Relaxed structures: Au2AgTe4

One point defect at a time was put into Au2AgTe4: Ag vacancy; N interstitial. The perfect cell has 28 atoms. Its lattice was held, and the atoms relaxed.

A neutral Ag vacancy in Au2AgTe4 (C2/c), 28-atom cell, relaxed in r2SCAN:
{"group": "C2", "cell": {"a": 10.382, "b": 14.318, "c": 10.382, "beta": 90.01}, "sites": [["Ag", "2b", 0, 0.9904, 0.5], ["Ag", "4c", 0.2477, 0.7556, 0.7506], ["Au", "4c", 0.1206, 0.1263, 0.8788], ["Au", "4c", 0.1207, 0.3748, 0.6237], ["Au", "4c", 0.1223, 0.8737, 0.1229], ["Au", "4c", 0.1249, 0.625, 0.3787], ["Te", "4c", 0.0035, 0.2119, 0.6787], ["Te", "4c", 0.0081, 0.7082, 0.176], ["Te", "4c", 0.0667, 0.4662, 0.2515], ["Te", "4c", 0.0761, 0.9606, 0.7622], ["Te", "4c", 0.1752, 0.2908, 0.9938], ["Te", "4c", 0.1785, 0.7898, 0.492], ["Te", "4c", 0.2408, 0.538, 0.5771], ["Te", "4c", 0.2472, 0.0342, 0.065]]}

A neutral Ag vacancy in Au2AgTe4 (C2/c), 28-atom cell, relaxed in PBEsol:
{"group": "C2", "cell": {"a": 10.149, "b": 14.209, "c": 10.149, "beta": 90.03}, "sites": [["Ag", "2b", 0, 0.9693, 0.5], ["Ag", "4c", 0.2431, 0.7134, 0.7521], ["Au", "4c", 0.1146, 0.3808, 0.6244], ["Au", "4c", 0.1275, 0.1305, 0.8744], ["Au", "4c", 0.1301, 0.883, 0.1183], ["Au", "4c", 0.1377, 0.629, 0.3695], ["Te", "4c", 0.0066, 0.212, 0.6702], ["Te", "4c", 0.0211, 0.7133, 0.1655], ["Te", "4c", 0.0675, 0.4736, 0.233], ["Te", "4c", 0.0827, 0.96, 0.7664], ["Te", "4c", 0.1696, 0.2931, 0.0052], ["Te", "4c", 0.1824, 0.7923, 0.4981], ["Te", "4c", 0.2373, 0.543, 0.9348], ["Te", "4c", 0.2462, 0.5413, 0.5752]]}

A neutral N interstitial in Au2AgTe4 (C2/c), 28-atom cell, relaxed in r2SCAN:
29
Lattice="-3.6702 3.6709 7.1588 -3.6702 3.6709 -7.1588 -7.3404 -7.3419 0" pbc="T T T"
N -3.713 3.622 -5.065
Te -9.875 -2.438 -4.069
Te -4.911 2.362 -4.066
Ag -3.699 -0.211 -3.4
Ag -11.042 0.123 -3.126
Te -6.337 -1.425 -3.014
Te -8.402 1.355 -2.991
Au -9.276 -3.721 -1.797
Au -5.611 -3.675 -1.769
Au -9.158 3.606 -1.753
Au -5.496 3.63 -1.781
Te -2.525 -1.384 -0.676
Te -12.299 1.32 -0.653
Te -9.729 -1.386 -0.535
Te -5.029 1.303 -0.518
Te -8.704 -4.948 0.505
Te -6.066 4.887 0.504
Ag -7.384 -0.044 0.553
Te -5.946 -2.535 0.671
Te -8.83 2.448 0.679
Au -11.114 -1.833 1.75
Au -3.6 -1.757 1.755
Au -11.18 1.68 1.76
Au -3.644 1.755 1.758
Te -8.812 -1.231 3.014
Te -5.939 1.106 3.002
Te -12.299 -2.341 4.125
Te -2.477 2.247 4.143
Ag -3.742 3.63 6.823

A neutral N interstitial in Au2AgTe4 (C2/c), 28-atom cell, relaxed in PBEsol:
29
Lattice="-3.5874 3.589 7.1043 -3.5874 3.589 -7.1043 -7.1749 -7.1781 0" pbc="T T T"
N -3.644 3.566 -5.085
Te -9.65 -2.348 -4.04
Te -4.796 2.285 -4.044
Te -6.194 -1.335 -2.936
Te -8.221 1.266 -2.923
Au -9.119 -3.633 -1.771
Au -5.325 3.544 -1.76
Au -5.513 -3.589 -1.674
Au -8.918 3.52 -1.666
Te -2.535 -1.305 -0.673
Te -11.927 1.232 -0.667
Te -9.551 -1.304 -0.509
Te -4.878 1.213 -0.505
Ag -7.214 -0.049 0.442
Te -8.461 -4.831 0.511
Te -5.972 4.751 0.52
Te -5.896 -2.514 0.762
Te -8.545 2.414 0.758
Au -10.888 -1.764 1.775
Au -3.545 -1.7 1.773
Au -10.899 1.625 1.776
Au -3.54 1.684 1.776
Te -8.614 -1.076 3.013
Te -5.81 0.977 3.007
Ag -7.192 3.335 3.532
Ag -7.236 -3.413 3.683
Te -2.407 2.253 4.138
Te -4.871 4.837 4.123
Ag -3.64 3.544 6.736
